Relaxed structures: LaYTa2O8

The amount of Cl in LaYTa2O8 was varied, by putting it in place of one O atom (site 1 of 4) in cells of 24 and 12 atoms. In each cell the atoms and the lattice relaxed.

Cl substituting for O (site 1 of 4) in LaYTa2O8 (P2), 6.25% Cl, spin-polarized, relaxed in PBE (VASP):
24
Lattice="4.7393 0.2413 5.5806 -5.0935 5.7467 0.0199 -5.4423 -6.0712 -0.1936" pbc="T T T"
Ta -8.014 -2.11 -0.037
O -6.708 -0.905 0.597
O -1.42 -0.689 0.555
O -6.692 2.272 1.043
O -1.559 2.339 1.295
O -3.799 -2.418 1.508
O -3.738 3.451 1.628
Cl -4.198 -5.426 1.732
O -4.102 0.672 1.815
La -5.614 -1.445 2.678
Ta -2.913 1.81 2.725
Ta -2.845 -3.711 2.778
La -0.468 -1.418 2.797
O -6.844 0.578 3.358
O -1.679 0.618 3.558
O -1.856 3.358 3.993
O -1.921 -2.61 4.209
O -4.199 2.375 4.186
O 1.129 2.685 4.384
O -4.449 -0.667 4.646
O 0.783 -0.597 4.754
Y -0.816 -4.531 5.194
Y -0.482 1.29 5.397
Ta 2.142 -1.75 5.477

Cl substituting for O (site 1 of 4) in LaYTa2O8 (P2), 12.5% Cl, spin-polarized, relaxed in PBE (VASP):
12
Lattice="-5.4249 -0.9049 -0.3 0.3156 0.1118 -5.2176 -0.977 -6.7864 0.0186" pbc="T T T"
Ta -2.839 -2.645 -5.285
O -1.426 -1.696 -4.534
O -1.957 -4.511 -4.406
O -3.931 -2.984 -3.733
Cl -4.629 -6.361 -3.517
Ta -2.976 -4.651 -2.753
La -0.45 -1.515 -2.27
O -1.975 -6.106 -1.831
O -1.859 -3.365 -1.597
O -4.369 -4.261 -1.291
Y -5.937 -5.988 -0.853
O -4.172 -1.392 -0.924
